Crystal record: Li2AlGaS3Se (P1)

Li2AlGaS3Se was built from Li2Ga2S3Se (C2) by replacing 50% of the Ga by Al in an ordered pattern.

Structure relaxed by r2SCAN in our DFT code. Also run on that structure: the hybrid HSE06 (our DFT code). Relaxed separately: PBEsol (our DFT code) and the machine-learned potential PET-OMat-S+D3(BJ).

Computing times, on virtual CPUs of a shared AMD EPYC server
Method | k-points | One run
r2SCAN (our DFT code) | 5×5×5 | 90 s on 1 CPU
PBEsol (our DFT code) | 5×5×5 | 56 s on 1 CPU
r2SCAN+D3(BJ)-ATM (our DFT code) | 5×5×5 | 52 s on 1 CPU
DSH (VASP) | 3×3×3 | not given
HSE06 (our DFT code) | 3×3×3 | 49 s on 1 CPU
HSE06+BSE (VASP) | 5×5×5 | not given
PET-OMat-S+D3(BJ) | n/a | under 1 s on 1 CPU
One run is the wall time to compute the 8-atom cell from scratch, at fixed geometry with those k-points, plus any analysis of its bands, orbitals and charges, which differs between methods. One run of DSH (VASP) leaves out the run for its permittivity. The time of a method with +BSE in its name includes its semilocal bands and screening, but not the run whose gap it borrows.

The formation energy's elemental references include the S8 molecule.

The crystal is triclinic (P1). Its primitive cell in extended XYZ format, in Å:
8
Lattice="-2.7742 -2.8102 -5.1825 -2.7761 2.8087 -5.1807 5.6833 -0.0019 -0.0007" pbc="T T T"
Li 4.216 -0.005 -1.365
Li -4.086 -0.005 -8.994
S 0.057 -1.349 -5.193
S -0.063 1.312 -7.759
S 0.196 1.325 -2.575
Al -1.304 -0.103 -6.5
Ga 1.443 -0.096 -3.872
Se -2.769 1.251 -5.196

Li has 3 S at 2.43 to 2.45 and 1 Se at 2.53 to 2.54 Å; Al has 3 S at 2.26 and 1 Se at 2.38 Å; Ga has 3 S at 2.29 and 1 Se at 2.39 Å.

Property | r2SCAN | HSE06 | PBEsol | PET-OMat-S+D3(BJ)
Band gap (eV) | 3.79 | 4.32 | 3.15 | n/a
Formation energy (eV/atom) | −1.302 | n/a | −1.118 | −1.191
Volume per atom (Å³) | 20.68 | n/a | 20.41 | 20.09
Mean static permittivity | 7.1 | n/a | 7.6 | n/a
Bulk modulus (GPa) | n/a | n/a | 45 | 48
Harmonic-mean electron mass (m_e) | 0.430 | n/a | 0.369 | n/a

In r2SCAN the gap is direct; the valence edge is mainly S p and Se p. rMS-RPBEl in the program VASP has no result, as its relaxation didn't settle in 14 steps. Excitons were added by the Bethe-Salpeter equation (HSE06+BSE, in VASP), on PBEsol bands moved rigidly to the gap of HSE06. The equation's k-mesh and limited bands can put its refractive index 5% off, or 10% near the absorption edge. HSE06's gap is often 1 to 3 eV too narrow in a wide-gap crystal, and about 1 eV in a thin film, which puts the excitons too low by as much, and an index up to 15% too high. In HSE06+BSE, the mean refractive index at 589 nm is 2.44.

At 0 K, r2SCAN finds no imaginary vibration at the zone centre.